Relaxed structures: CdZnTe2

Biaxial strain was applied to CdZnTe2 in the (0001) plane. Positive strain is tensile. Indices refer to the conventional cell of the ordered crystal (R3m). On the cubic axes of the simpler crystal in which Cd and Zn aren't told apart, (0001) is of the type {111}. The atoms and the rest of the lattice relaxed, so that the only stress is the imposed one.

CdZnTe2 (R3m), -0.75% biaxial strain in the (0001) plane, relaxed in LDA:
{"group": "R3m", "cell": {"a": 4.344, "c": 21.715}, "sites": [["Cd", "3a", 0, 0, 0.9978], ["Te", "3a", 0, 0, 0.381], ["Te", "3a", 0, 0, 0.8707], ["Zn", "3a", 0, 0, 0.5004]]}

CdZnTe2 (R3m), -1.5% biaxial strain in the (0001) plane, relaxed in LDA:
{"group": "R3m", "cell": {"a": 4.311, "c": 21.836}, "sites": [["Cd", "3a", 0, 0, 0.0028], ["Te", "3a", 0, 0, 0.1289], ["Te", "3a", 0, 0, 0.6185], ["Zn", "3a", 0, 0, 0.4999]]}

CdZnTe2 (R3m), -2.25% biaxial strain in the (0001) plane, relaxed in LDA:
{"group": "R3m", "cell": {"a": 4.278, "c": 21.96}, "sites": [["Cd", "3a", 0, 0, 0.0033], ["Te", "3a", 0, 0, 0.1286], ["Te", "3a", 0, 0, 0.618], ["Zn", "3a", 0, 0, 0.5002]]}

CdZnTe2 (R3m), -2.25% biaxial strain in the (0001) plane, other dimensions held, relaxed in LDA:
{"group": "R3m", "cell": {"a": 4.278, "c": 21.596}, "sites": [["Cd", "3a", 0, 0, 0.0029], ["Te", "3a", 0, 0, 0.1291], ["Te", "3a", 0, 0, 0.6184], ["Zn", "3a", 0, 0, 0.4996]]}
